Relaxed structures: Ga4NPSb2

In Ga4NPSb2, every Ga atom was replaced by B, Al or In. Each began in the structure of Ga4NPSb2, and the atoms and the lattice relaxed within its symmetry.

Ga4NPSb2 (R3m), unstable to distortion according to a learned potential, relaxed in MS2 (VASP):
{"group": "R3m", "cell": {"a": 3.923, "c": 39.072}, "sites": [["Ga", "3a", 0, 0, 0.0102], ["Ga", "3a", 0, 0, 0.2472], ["Ga", "3a", 0, 0, 0.4831], ["Ga", "3a", 0, 0, 0.7562], ["N", "3a", 0, 0, 0.4344], ["P", "3a", 0, 0, 0.6954], ["Sb", "3a", 0, 0, 0.181], ["Sb", "3a", 0, 0, 0.9425]]}

Ga4NPSb2 (R3m), unstable to distortion according to a learned potential, relaxed in PBE (CP2K):
{"group": "R3m", "cell": {"a": 4.011, "c": 39.801}, "sites": [["Ga", "3a", 0, 0, 0.2436], ["Ga", "3a", 0, 0, 0.5164], ["Ga", "3a", 0, 0, 0.7528], ["Ga", "3a", 0, 0, 0.9899], ["N", "3a", 0, 0, 0.5653], ["P", "3a", 0, 0, 0.3047], ["Sb", "3a", 0, 0, 0.0579], ["Sb", "3a", 0, 0, 0.8193]]}

B4NPSb2 (R3m), unstable to distortion according to a learned potential, relaxed in PBE (CP2K):
{"group": "R3m", "cell": {"a": 3.417, "c": 32.978}, "sites": [["B", "3a", 0, 0, 0.0115], ["B", "3a", 0, 0, 0.2477], ["B", "3a", 0, 0, 0.4828], ["B", "3a", 0, 0, 0.7549], ["N", "3a", 0, 0, 0.4365], ["P", "3a", 0, 0, 0.6961], ["Sb", "3a", 0, 0, 0.1793], ["Sb", "3a", 0, 0, 0.9412]]}

Al4NPSb2 (R3m), unstable to distortion according to a learned potential, relaxed in PBE (CP2K):
{"group": "R3m", "cell": {"a": 3.96, "c": 39.637}, "sites": [["Al", "3a", 0, 0, 0.2431], ["Al", "3a", 0, 0, 0.5186], ["Al", "3a", 0, 0, 0.7532], ["Al", "3a", 0, 0, 0.9888], ["N", "3a", 0, 0, 0.5658], ["P", "3a", 0, 0, 0.3035], ["Sb", "3a", 0, 0, 0.0568], ["Sb", "3a", 0, 0, 0.8203]]}

In4NPSb2 (R3m), unstable to distortion according to a learned potential, relaxed in PBE (CP2K):
{"group": "R3m", "cell": {"a": 4.288, "c": 43.155}, "sites": [["In", "3a", 0, 0, 0.2439], ["In", "3a", 0, 0, 0.516], ["In", "3a", 0, 0, 0.7531], ["In", "3a", 0, 0, 0.9902], ["N", "3a", 0, 0, 0.5661], ["P", "3a", 0, 0, 0.3048], ["Sb", "3a", 0, 0, 0.0573], ["Sb", "3a", 0, 0, 0.8187]]}

Al4NPSb2 (R3m), held on the lattice of Ga4NPSb2, relaxed in PBEsol (VASP):
{"group": "R3m", "cell": {"a": 3.927, "c": 39.206}, "sites": [["Al", "3a", 0, 0, 0.0115], ["Al", "3a", 0, 0, 0.2466], ["Al", "3a", 0, 0, 0.4811], ["Al", "3a", 0, 0, 0.7571], ["N", "3a", 0, 0, 0.4337], ["P", "3a", 0, 0, 0.6966], ["Sb", "3a", 0, 0, 0.1798], ["Sb", "3a", 0, 0, 0.9436]]}

Al4NPSb2 (R3m), held on the lattice of Ga4NPSb2, relaxed in PBE (CP2K):
{"group": "R3m", "cell": {"a": 4.011, "c": 39.796}, "sites": [["Al", "3a", 0, 0, 0.2432], ["Al", "3a", 0, 0, 0.5183], ["Al", "3a", 0, 0, 0.753], ["Al", "3a", 0, 0, 0.9889], ["N", "3a", 0, 0, 0.5654], ["P", "3a", 0, 0, 0.3037], ["Sb", "3a", 0, 0, 0.0572], ["Sb", "3a", 0, 0, 0.8204]]}
